Relaxed structures: In4GaP4As

One point defect at a time was put into In4GaP4As: In vacancy (next to 2 As and 2 P); In vacancy (next to 4 P); As-on-In antisite (next to 4 P). The perfect cell has 30 atoms. Its lattice was held, and the atoms relaxed.

A neutral In vacancy (next to 2 As and 2 P) in In4GaP4As (I-4m2), 30-atom cell, relaxed in r2SCAN:
29
Lattice="4.1344 4.1344 0 8.2689 -4.1344 0 -2.0672 -2.0672 -14.6898" pbc="T T T"
Ga 4.127 -4.174 -14.638
Ga 0.008 -0.057 -14.647
Ga 4.114 -0.078 -14.648
P -0.011 -2.131 -13.355
P 4.096 -2.112 -13.308
P 8.255 -2.08 -13.347
In 2.016 -2.091 -11.784
In 6.186 -1.98 -11.823
In 10.321 -2.029 -11.842
P 6.311 -4.063 -10.31
P 1.892 0.047 -10.299
P 6.07 0.027 -10.217
As -0.018 -0.206 -8.919
In 8.262 -0.06 -8.852
In 3.934 0.199 -8.578
As 8.467 -2.303 -7.418
As 3.953 -2.134 -7.227
In 2.741 1.778 -5.959
In 6.227 -2.259 -5.797
In 5.867 1.927 -5.666
P 10.398 -0.251 -4.387
P 6.218 -0.195 -4.255
P 2.095 -0.091 -4.256
In 8.338 -0.114 -2.826
In -0.002 -0.041 -2.79
In 4.143 -0.148 -2.74
P 4.137 1.992 -1.264
P 4.137 -2.196 -1.229
P 8.266 -2.127 -1.227

A neutral In vacancy (next to 2 As and 2 P) in In4GaP4As (I-4m2), 30-atom cell, relaxed in PBEsol:
29
Lattice="4.1189 4.1189 0 8.2383 -4.1194 0 -2.0595 -2.0595 -14.61" pbc="T T T"
Ga 4.113 -4.159 -14.558
Ga 0.008 -0.06 -14.566
Ga 4.099 -0.078 -14.567
P -0.008 -2.124 -13.276
P 8.228 -2.077 -13.274
P 4.086 -2.107 -13.233
In 6.17 -1.978 -11.754
In 10.283 -2.028 -11.769
In 2.02 -2.08 -11.714
P 6.299 -4.056 -10.248
P 1.904 0.042 -10.224
P 6.063 0.026 -10.158
As -0.008 -0.245 -8.849
In 8.247 -0.056 -8.804
In 3.951 0.235 -8.531
As 8.438 -2.298 -7.369
As 3.939 -2.103 -7.196
In 2.684 1.785 -5.929
In 6.201 -2.248 -5.761
In 5.823 1.915 -5.674
P 10.35 -0.251 -4.36
P 6.184 -0.182 -4.242
P 2.072 -0.1 -4.25
In 8.295 -0.108 -2.811
In -0.007 -0.043 -2.775
In 4.117 -0.15 -2.736
P 4.12 1.979 -1.262
P 4.12 -2.186 -1.223
P 8.233 -2.119 -1.225

A neutral In vacancy (next to 4 P) in In4GaP4As (I-4m2), 30-atom cell, spin-polarized, relaxed in r2SCAN:
29
Lattice="4.1344 4.1344 0 8.2689 -4.1344 0 -2.0672 -2.0672 -14.6898" pbc="T T T"
Ga 4.134 -4.134 -14.642
Ga 8.248 -4.149 -14.641
Ga 4.155 0.015 -14.641
P 0 -2.067 -13.374
P 4.096 -2.062 -13.417
P 8.307 -2.072 -13.417
In 2.079 -2.128 -11.846
In 10.325 -2.006 -11.846
P 6.197 -3.964 -10.532
P 6.207 -0.171 -10.532
P 2.067 0 -10.394
In 8.269 0 -9.056
In 8.198 -4.113 -8.99
In 4.205 -0.022 -8.99
As 4.126 -2.088 -7.365
As 8.278 -2.046 -7.365
As 4.134 2.067 -7.371
In 2.066 -2.059 -5.767
In 6.202 -2.067 -5.773
In 2.068 2.059 -5.767
P 6.199 0.005 -4.256
P 10.339 -0.005 -4.256
P 2.067 0 -4.25
In -0.002 -0.005 -2.751
In 4.136 0.005 -2.751
In 8.269 0 -2.753
P 4.138 -2.057 -1.245
P 8.265 -2.077 -1.245
P 4.134 2.067 -1.227

A neutral In vacancy (next to 4 P) in In4GaP4As (I-4m2), 30-atom cell, spin-polarized, relaxed in PBEsol (doubtful):
29
Lattice="4.1189 4.1189 0 8.2383 -4.1194 0 -2.0595 -2.0595 -14.61" pbc="T T T"
Ga 4.119 -4.119 -14.479
Ga 8.215 -4.081 -14.513
Ga 4.142 -0.038 -14.513
P 0 -2.06 -13.305
P 4.251 -2.066 -13.222
P 8.106 -2.054 -13.222
In 2.116 -2.133 -11.816
In 10.241 -1.987 -11.816
P 6.172 -3.873 -10.572
P 6.186 -0.247 -10.572
P 2.06 0 -10.365
In 8.238 0 -9.081
In 8.142 -4.1 -8.993
In 4.216 -0.019 -8.993
As 4.111 -2.086 -7.361
As 8.246 -2.034 -7.361
As 4.119 2.059 -7.361
In 6.179 -2.06 -5.75
In 2.06 -2.053 -5.742
In 2.059 2.052 -5.742
P 2.06 0 -4.225
P 6.175 0.004 -4.23
P 10.302 -0.005 -4.23
In 0.001 -0.004 -2.71
In 4.118 0.004 -2.71
In 8.238 0 -2.713
P 8.23 -2.07 -1.209
P 4.127 -2.05 -1.209
P 4.119 2.059 -1.192

A neutral As-on-In antisite (next to 4 P) in In4GaP4As (I-4m2), 30-atom cell, relaxed in r2SCAN:
30
Lattice="4.1344 4.1344 0 8.2689 -4.1344 0 -2.0672 -2.0672 -14.6898" pbc="T T T"
P 0 -2.067 -13.419
P 4.149 -2.066 -13.433
P 8.255 -2.069 -13.433
In 2.079 -2.07 -11.925
As 6.202 -2.067 -11.916
In 10.325 -2.064 -11.925
P 6.201 -4.134 -10.431
P 2.067 0 -10.436
P 6.202 -0.001 -10.431
In 0.004 -0.002 -8.937
In 4.131 0.002 -8.937
In 8.269 0 -8.935
As 4.136 -2.065 -7.345
As 8.268 -2.069 -7.345
As 4.134 2.067 -7.342
In 2.069 -2.067 -5.752
In 6.202 -2.067 -5.751
In 10.335 -2.067 -5.752
P 2.067 0 -4.257
P 6.203 0.001 -4.258
P 10.334 -0.001 -4.258
In -0.002 -0.004 -2.766
In 4.136 0.004 -2.766
In 8.269 0 -2.765
P 4.135 -2.064 -1.266
P 8.268 -2.07 -1.266
P 4.134 2.067 -1.258
Ga 6.202 -2.067 -0.004
Ga 2.06 2.06 -0.001
Ga 6.209 2.075 -0.001

A neutral As-on-In antisite (next to 4 P) in In4GaP4As (I-4m2), 30-atom cell, relaxed in PBEsol:
30
Lattice="4.1189 4.1189 0 8.2383 -4.1194 0 -2.0595 -2.0595 -14.61" pbc="T T T"
P 4.141 -2.058 -13.356
P 8.216 -2.062 -13.356
P 0 -2.06 -13.345
In 2.073 -2.063 -11.863
As 6.179 -2.06 -11.852
In 10.284 -2.057 -11.863
P 6.178 -4.112 -10.383
P 2.06 0 -10.382
P 6.179 -0.007 -10.383
In 0.003 -0.001 -8.894
In 4.117 0.001 -8.894
In 8.238 0 -8.893
As 4.12 -2.058 -7.307
As 8.237 -2.061 -7.307
As 4.119 2.059 -7.304
In 2.061 -2.059 -5.718
In 6.179 -2.06 -5.716
In 2.058 2.059 -5.718
P 2.06 0 -4.232
P 6.18 0.001 -4.233
P 10.296 -0.001 -4.233
In -0.002 -0.005 -2.748
In 4.121 0.005 -2.748
In 8.238 0 -2.747
P 4.121 -2.056 -1.257
P 8.236 -2.063 -1.257
P 4.119 2.059 -1.247
Ga 6.179 -2.06 -0.001
Ga 2.051 2.052 0.001
Ga 6.187 2.067 0.001
